Relaxed structures: Sc2Zr2N3

Films of Sc2Zr2N3 with (001) faces were cut to different thicknesses. Each has the bulk's composition, and bare surfaces. Indices refer to the conventional cell of the ordered crystal (C2/m). The in-plane lattice was held at the bulk's, and all atoms relaxed.

Sc2Zr2N3 (C2/m), relaxed in PBEsol:
{"group": "C2/m", "cell": {"a": 10.601, "b": 3.212, "c": 5.535, "beta": 100.79}, "sites": [["N", "2a", 0, 0, 0], ["N", "4i", 0.2493, 0, 0.754], ["Sc", "4i", 0.1266, 0.5, 0.8839], ["Zr", "4i", 0.133, 0, 0.3643]]}

The (001) surface of Sc2Zr2N3 (C2/m), 5.4 Å film, relaxed in r2SCAN:
7
Lattice="5.5921 0.0027 0 -0.9389 3.0988 0 0 0 16.9622" pbc="T T F"
Zr 1.969 0.597 6.611
N 2.758 2.527 7.168
Sc 4.687 1.42 7.747
N 1.001 0.303 8.481
Sc 1.968 2.288 9.215
N 3.898 1.181 9.794
Zr 0.033 0.01 10.351

The (001) surface of Sc2Zr2N3 (C2/m), 5.4 Å film, relaxed in PBEsol:
7
Lattice="5.5384 -0.0003 0 -0.9315 3.0744 0 0 0 16.9622" pbc="T T F"
Zr 1.969 0.596 6.625
N 2.748 2.511 7.154
Sc 4.65 1.409 7.772
N 0.991 0.3 8.481
Sc 1.939 2.266 9.19
N 3.842 1.164 9.808
Zr 0.014 0.004 10.337

The (001) surface of Sc2Zr2N3 (C2/m), 10.9 Å film, relaxed in r2SCAN:
14
Lattice="5.5921 0.0027 0 -0.9389 3.0988 0 0 0 22.3992" pbc="T T F"
Zr 1.944 0.589 6.586
N 2.732 2.519 7.148
Sc 4.646 1.408 7.802
N 0.971 0.294 8.403
Sc 1.907 2.269 9.186
N 3.788 1.148 9.795
Zr 4.629 3.094 10.453
Zr 3.028 0.917 11.946
N 3.869 2.864 12.604
Sc 0.158 1.739 13.214
N 2.033 0.616 13.997
Sc 3.011 2.604 14.597
N 4.925 1.492 15.251
Zr 1.06 0.321 15.813

The (001) surface of Sc2Zr2N3 (C2/m), 10.9 Å film, relaxed in PBEsol:
14
Lattice="5.5384 -0.0003 0 -0.9315 3.0744 0 0 0 22.3992" pbc="T T F"
Zr 1.941 0.588 6.613
N 2.723 2.503 7.162
Sc 4.608 1.396 7.837
N 0.973 0.295 8.426
Sc 1.892 2.252 9.184
N 3.749 1.136 9.814
Zr 4.587 3.068 10.454
Zr 2.994 0.907 11.946
N 3.832 2.839 12.585
Sc 0.151 1.724 13.215
N 2.002 0.606 13.973
Sc 2.973 2.579 14.562
N 4.858 1.472 15.238
Zr 1.033 0.313 15.786

The (001) surface of Sc2Zr2N3 (C2/m), 16.3 Å film, relaxed in r2SCAN:
21
Lattice="5.5921 0.0027 0 -0.9389 3.0988 0 0 0 27.8362" pbc="T T F"
Zr 1.934 0.586 6.573
N 2.724 2.517 7.132
Sc 4.636 1.405 7.786
N 0.961 0.291 8.386
Sc 1.9 2.267 9.173
N 3.78 1.145 9.776
Zr 4.614 3.09 10.443
Zr 2.993 0.907 11.93
N 3.852 2.859 12.578
Sc 0.117 1.727 13.275
N 2.002 0.607 13.918
Sc 2.949 2.585 14.561
N 4.806 1.456 15.258
Zr 1.012 0.307 15.906
Zr 4.044 1.225 17.393
N 0.224 0.068 18.06
Sc 1.166 2.045 18.663
N 3.044 0.922 19.45
Sc 4.022 2.91 20.051
N 0.342 1.795 20.704
Zr 2.071 0.628 21.263

The (001) surface of Sc2Zr2N3 (C2/m), 16.3 Å film, relaxed in PBEsol:
21
Lattice="5.5384 -0.0003 0 -0.9315 3.0744 0 0 0 27.8362" pbc="T T F"
Zr 1.94 0.588 6.614
N 2.723 2.503 7.16
Sc 4.608 1.396 7.837
N 0.972 0.295 8.424
Sc 1.895 2.252 9.185
N 3.75 1.136 9.81
Zr 4.583 3.067 10.459
Zr 2.969 0.899 11.941
N 3.817 2.835 12.58
Sc 0.118 1.714 13.287
N 1.983 0.601 13.918
Sc 2.916 2.562 14.549
N 4.756 1.441 15.257
Zr 0.997 0.302 15.895
Zr 3.989 1.209 17.377
N 0.215 0.065 18.026
Sc 1.139 2.024 18.651
N 2.993 0.907 19.412
Sc 3.964 2.879 20
N 0.311 1.773 20.677
Zr 2.025 0.614 21.222
